Relaxed structures: ZnCl2

Films of ZnCl2 with (010) faces were cut to different thicknesses. Each has the bulk's composition, and bare surfaces. The in-plane lattice was held at the bulk's, and all atoms relaxed.

ZnCl2 (Pna21), relaxed in PBEsol (Quantum ESPRESSO):
{"group": "Pna2_1", "cell": {"a": 6.376, "b": 7.758, "c": 6.096}, "sites": [["Cl", "4a", 0.069, 0.1209, 0.0024], ["Cl", "4a", 0.0861, 0.6341, 0.9956], ["Zn", "4a", 0.0778, 0.125, 0.3749]]}

The (010) surface of ZnCl2 (Pna21), 7.8 Å film, relaxed in PBEsol (Quantum ESPRESSO):
12
Lattice="6.095 0 0 0 6.374 0 0 0 19.0199" pbc="T T F"
Cl 5.969 2.603 6.328
Cl 2.987 0.348 6.641
Zn 0.891 0.948 7.122
Cl 0.021 5.758 8.477
Zn 3.849 5.798 8.518
Cl 3.069 3.667 8.654
Cl 3.069 0.48 10.366
Cl 0.021 2.571 10.543
Zn 3.849 2.611 10.502
Zn 0.891 4.135 11.898
Cl 2.987 3.535 12.379
Cl 5.969 5.79 12.692

The (010) surface of ZnCl2 (Pna21), 11.7 Å film, relaxed in PBEsol (Quantum ESPRESSO):
18
Lattice="6.095 0 0 0 6.374 0 0 0 22.9258" pbc="T T F"
Cl 5.964 2.721 6.254
Cl 2.966 0.462 6.625
Zn 0.857 1.06 7.069
Cl 0.002 5.881 8.437
Zn 3.828 5.897 8.492
Cl 3.073 3.758 8.627
Cl 3.1 0.573 10.373
Zn 3.845 2.716 10.476
Cl 0.02 2.764 10.515
Cl 3.067 3.61 12.411
Zn 0.798 3.658 12.45
Cl 0.053 5.801 12.552
Cl 0.026 2.616 14.299
Zn 0.781 0.477 14.434
Cl 3.05 0.493 14.489
Zn 3.905 5.314 15.857
Cl 6.013 5.912 16.3
Cl 2.916 3.653 16.672

The (010) surface of ZnCl2 (Pna21), 15.6 Å film, relaxed in PBEsol (Quantum ESPRESSO):
24
Lattice="6.095 0 0 0 6.374 0 0 0 26.8317" pbc="T T F"
Cl 5.96 2.652 6.253
Cl 2.966 0.402 6.622
Zn 0.857 0.993 7.069
Cl 0 5.821 8.444
Zn 3.825 5.839 8.49
Cl 3.069 3.7 8.613
Cl 3.087 0.513 10.368
Cl 0.002 2.705 10.521
Zn 3.825 2.657 10.468
Zn 0.784 3.628 12.438
Cl 3.054 3.561 12.396
Cl 0.051 5.772 12.521
Cl 0.051 2.585 14.311
Zn 0.784 0.441 14.394
Cl 3.054 0.374 14.436
Cl 0.002 5.892 16.311
Zn 3.825 5.844 16.364
Cl 3.087 3.7 16.464
Cl 3.069 0.513 18.218
Zn 3.825 2.652 18.342
Cl 0 2.634 18.388
Zn 0.857 4.18 19.762
Cl 2.966 3.589 20.21
Cl 5.96 5.839 20.579
